Relaxed structures: Li16Ta2N8O

Biaxial strain was applied to Li16Ta2N8O in the (0001) plane. Positive strain is tensile. Indices refer to the conventional cell of the ordered crystal (R-3). The atoms and the rest of the lattice relaxed, so that the only stress is the imposed one.

Li16Ta2N8O (R-3), -1.5% biaxial strain in the (0001) plane, relaxed in PBE (VASP):
{"group": "R-3", "cell": {"a": 5.89, "c": 25.834}, "sites": [["Li", "6c", 0, 0, 0.0778], ["Li", "6c", 0, 0, 0.4193], ["Li", "18f", 0.0093, 0.6394, 0.3096], ["Li", "18f", 0.0251, 0.6357, 0.8088], ["N", "6c", 0, 0, 0.3253], ["N", "18f", 0.0013, 0.6865, 0.2241], ["O", "3a", 0, 0, 0], ["Ta", "6c", 0, 0, 0.2493]]}

Li16Ta2N8O (R-3), -0.75% biaxial strain in the (0001) plane, relaxed in PBE (VASP):
{"group": "R-3", "cell": {"a": 5.935, "c": 25.643}, "sites": [["Li", "6c", 0, 0, 0.0775], ["Li", "6c", 0, 0, 0.4185], ["Li", "18f", 0.0088, 0.3687, 0.3096], ["Li", "18f", 0.0252, 0.3903, 0.8087], ["N", "6c", 0, 0, 0.3259], ["N", "18f", 0.0011, 0.3135, 0.2243], ["O", "3a", 0, 0, 0], ["Ta", "6c", 0, 0, 0.2493]]}

Li16Ta2N8O (R-3), +0.75% biaxial strain in the (0001) plane, relaxed in PBE (VASP):
{"group": "R-3", "cell": {"a": 6.025, "c": 25.32}, "sites": [["Li", "6c", 0, 0, 0.0771], ["Li", "6c", 0, 0, 0.4173], ["Li", "18f", 0.0082, 0.6413, 0.3096], ["Li", "18f", 0.0256, 0.6337, 0.8085], ["N", "6c", 0, 0, 0.3268], ["N", "18f", 0.0008, 0.6899, 0.2247], ["O", "3a", 0, 0, 0], ["Ta", "6c", 0, 0, 0.2493]]}

Li16Ta2N8O (R-3), +1.5% biaxial strain in the (0001) plane, relaxed in PBE (VASP):
{"group": "R-3", "cell": {"a": 6.07, "c": 25.178}, "sites": [["Li", "6c", 0, 0, 0.0769], ["Li", "6c", 0, 0, 0.4168], ["Li", "18f", 0.0081, 0.6419, 0.3097], ["Li", "18f", 0.0258, 0.6333, 0.8084], ["N", "6c", 0, 0, 0.3272], ["N", "18f", 0.0006, 0.6911, 0.2249], ["O", "3a", 0, 0, 0], ["Ta", "6c", 0, 0, 0.2492]]}

Li16Ta2N8O (R-3), +1.5% biaxial strain in the (0001) plane, other dimensions held, relaxed in PBE (VASP):
{"group": "R-3", "cell": {"a": 6.07, "c": 25.474}, "sites": [["Li", "6c", 0, 0, 0.0766], ["Li", "6c", 0, 0, 0.4174], ["Li", "18f", 0.0088, 0.6425, 0.3097], ["Li", "18f", 0.0267, 0.6337, 0.8084], ["N", "6c", 0, 0, 0.3264], ["N", "18f", 0.0008, 0.6914, 0.2248], ["O", "3a", 0, 0, 0], ["Ta", "6c", 0, 0, 0.2492]]}
